Relaxed structures: FeNiSi2

Films of FeNiSi2 with (100) faces were cut to different thicknesses. Each has the bulk's composition, and bare surfaces. The in-plane lattice was held at the bulk's, and all atoms relaxed.

The (100) surface of FeNiSi2 (P21), 4.5 Å film, relaxed in PBE (VASP) (doubtful):
8
Lattice="4.4749 0 0 0 4.461 0 0 0 16.1911" pbc="T T F"
Si 1.552 1.717 6.719
Ni 0.664 3.977 6.746
Si 2.923 3.997 7.216
Fe 3.811 1.754 7.396
Fe 1.574 2.753 8.795
Si 0.686 0.51 8.975
Ni 2.901 0.529 9.445
Si 3.789 2.79 9.472

The (100) surface of FeNiSi2 (P21), 8.9 Å film, relaxed in PBE (VASP) (doubtful):
16
Lattice="4.4749 0 0 0 4.461 0 0 0 20.6449" pbc="T T F"
Si 1.548 1.728 6.687
Ni 0.675 3.956 6.683
Si 2.939 3.99 7.262
Fe 3.797 1.724 7.442
Si 0.701 0.474 8.805
Fe 1.586 2.755 8.799
Si 3.782 2.66 9.597
Ni 2.872 0.477 9.657
Si 1.544 1.892 11.048
Ni 0.635 4.076 10.988
Fe 3.823 1.797 11.846
Si 2.938 4.079 11.84
Fe 1.56 2.829 13.202
Si 0.702 0.563 13.383
Ni 2.912 0.597 13.962
Si 3.785 2.825 13.958

The (100) surface of FeNiSi2 (P21), 13.4 Å film, relaxed in PBE (VASP) (doubtful):
24
Lattice="4.4749 0 0 0 4.461 0 0 0 25.0987" pbc="T T F"
Si 1.541 1.723 6.668
Ni 0.674 3.95 6.672
Si 2.938 3.987 7.258
Fe 3.793 1.717 7.447
Si 0.705 0.469 8.79
Fe 1.583 2.75 8.79
Si 3.776 2.652 9.596
Ni 2.872 0.474 9.675
Si 1.547 1.903 11.028
Ni 0.64 4.064 10.965
Fe 3.821 1.772 11.885
Si 2.958 4.066 11.868
Si 0.721 0.533 13.23
Fe 1.584 2.827 13.213
Ni 2.877 0.535 14.134
Si 3.785 2.695 14.071
Ni 0.634 4.125 15.424
Si 1.539 1.946 15.503
Fe 3.821 1.848 16.309
Si 2.942 4.13 16.308
Fe 1.555 2.882 17.652
Si 0.701 0.612 17.841
Ni 2.912 0.648 18.426
Si 3.778 2.875 18.43
